Relaxed structures: Ti2O3

A uniaxial stress strained Ti2O3 along [11-20]. Positive strain is tensile. The atoms and the rest of the lattice relaxed, so that the only stress is the imposed one.

Ti2O3 (R-3c), -1% uniaxial strain along [11-20], relaxed in PBE (Quantum ESPRESSO):
{"group": "C2/c", "cell": {"a": 8.868, "b": 5.052, "c": 5.545, "beta": 122.27}, "sites": [["O", "4e", 0, 0.0643, 0.25], ["O", "8f", 0.1558, 0.4056, 0.7502], ["Ti", "8f", 0.0958, 0.2496, 0.0355]]}

Ti2O3 (R-3c), +1% uniaxial strain along [11-20], relaxed in PBE (Quantum ESPRESSO):
{"group": "C2/c", "cell": {"a": 8.812, "b": 5.154, "c": 5.503, "beta": 122.21}, "sites": [["O", "4e", 0, 0.0604, 0.25], ["O", "8f", 0.1564, 0.4065, 0.7498], ["Ti", "8f", 0.0948, 0.2503, 0.0361]]}

Ti2O3 (R-3c), +1% uniaxial strain along [11-20], other dimensions held, relaxed in PBE (Quantum ESPRESSO):
{"group": "C2/c", "cell": {"a": 8.839, "b": 5.154, "c": 5.523, "beta": 122.24}, "sites": [["O", "4e", 0, 0.0605, 0.25], ["O", "8f", 0.1562, 0.4064, 0.7499], ["Ti", "8f", 0.0948, 0.2502, 0.0358]]}
